SrEuGe4 (I-4m2)

The starting structure is that of SrEuSi4 (I-4m2), with Si replaced by Ge.

How was it computed?
PBEsol: plane-wave DFT (VASP), gave the structure
PET-OMat-S: machine-learned potential, relaxed for itself
r2SCAN: meta-GGA DFT (VASP), at the PBEsol geometry

Computing times, on virtual CPUs of a shared Intel Xeon server
Method | k-points | One run
PBEsol (VASP) | 8×8×8 | 4.6 min on 8 CPUs
r2SCAN (VASP) | 8×8×8 | 21 min on 4 CPUs
PET-OMat-S | n/a | under 1 s on 1 CPU
One run is the wall time to compute the 6-atom cell from scratch, at fixed geometry with those k-points, plus any analysis of its bands, orbitals and charges, which differs between methods.

PBEsol: Without U the 4f levels lie too near the Fermi level. r2SCAN: Without U the 4f levels lie too near the Fermi level. The spins were started parallel, and another order may lie lower.

Where are the atoms?
The crystal is tetragonal (I-4m2). Its primitive cell in JSON:
{"lattice_angstrom": [[0.0, -4.4725, 0.0], [-4.4725, 0.0, 0.0], [2.2363, -2.2363, -7.107]], "species": ["Ge", "Ge", "Ge", "Ge", "Sr", "Eu"], "fractional": [[0.666, 0.834, 0.6679], [0.5863, 0.4137, 0.8274], [0.834, 0.666, 0.3321], [0.4137, 0.5863, 0.1726], [0.0, 0.0, 0.0], [0.25, 0.25, 0.5]]}

What does the calculation predict?
Property | PBEsol | PET-OMat-S | r2SCAN
Formation energy (eV/atom) | −0.557 | −0.503 | n/a
Spin moment per atom (μB) | 1.13 | n/a | 1.14
Volume per atom (Å³) | 23.69 | 25.17 | n/a
Bulk modulus (GPa) | n/a | 44 | n/a

It has no band gap in PBEsol, and the states at the Fermi level are mainly Eu f.

What is known of its stability?
At 0 K, PET-OMat-S finds no imaginary vibration in a supercell of 48 atoms.